Relaxed structures: Fe3NiB4

The amount of C in Fe3NiB4 was varied, by putting it in place of one B atom (site 1 of 4) in cells of 32, 16 and 8 atoms. In each cell the atoms and the lattice relaxed.

C substituting for B (site 1 of 4) in Fe3NiB4 (Pm), 6.25% C, spin-polarized, relaxed in PBEsol (VASP):
32
Lattice="-3.9097 0 5.288 3.9876 0 5.3458 -3.9486 5.8516 -0.0289" pbc="T T T"
Ni -2.444 4.384 0.923
Fe -0.477 0.002 1.725
B -2.435 2.929 2.472
B -2.446 5.851 2.465
B -1.482 1.463 2.824
B -1.467 4.394 2.835
Fe -3.441 1.463 3.588
Fe 0.503 1.463 3.617
Fe -3.438 4.376 3.581
Fe -1.449 0.024 4.35
Fe -1.449 2.902 4.35
Fe 2.486 0.009 4.377
B 0.501 0.022 5.135
B -3.436 2.931 5.106
B 0.501 2.904 5.135
B -7.384 5.847 5.077
B -4.381 1.463 5.469
C -0.391 1.463 5.453
B -4.387 4.397 5.463
B -0.438 4.381 5.492
Ni -2.395 1.463 6.227
Ni -2.405 4.394 6.24
Ni 1.555 1.463 6.276
Fe -0.444 0.037 7.031
Fe -4.387 2.923 7.013
Fe -0.444 2.889 7.031
B -2.407 2.927 7.782
B -2.396 5.848 7.789
B -1.451 1.463 8.168
B -1.428 4.384 8.152
Fe -3.399 4.401 8.898
Fe -1.424 2.917 9.665

C substituting for B (site 1 of 4) in Fe3NiB4 (Pm), 12.5% C, spin-polarized, relaxed in PBEsol (VASP):
16
Lattice="-3.9572 2.9045 -0.0288 3.9572 2.9045 0.0288 -0.0389 2.9045 -5.3225" pbc="T T T"
B -0.523 4.357 -5.15
C -0.47 7.261 -5.186
Ni -2.448 4.357 -4.403
Ni 1.431 4.357 -4.352
Fe -0.521 2.829 -3.616
Fe -0.521 5.884 -3.616
B 1.475 2.9 -2.817
B 1.475 5.813 -2.817
B -1.494 4.357 -2.524
B 2.428 4.357 -2.407
Fe 0.455 1.452 -1.709
Fe 0.485 4.357 -1.7
Fe -1.502 2.967 -0.959
Fe 2.455 2.842 -0.93
B -3.497 2.888 -0.212
B 0.461 2.921 -0.183

C substituting for B (site 1 of 4) in Fe3NiB4 (Pm), 25% C, spin-polarized, relaxed in PBEsol (VASP):
8
Lattice="0 -2.8409 0 -3.9365 0 -0.0634 -0.0838 0 -5.4358" pbc="T T T"
C -0.533 -1.42 -5.298
Ni -2.456 -1.42 -4.507
Fe -0.522 0 -3.691
B -2.498 0 -2.928
B -1.519 -1.42 -2.544
Fe -3.5 -1.42 -1.795
Fe -1.539 0 -1.002
B -3.515 0 -0.232
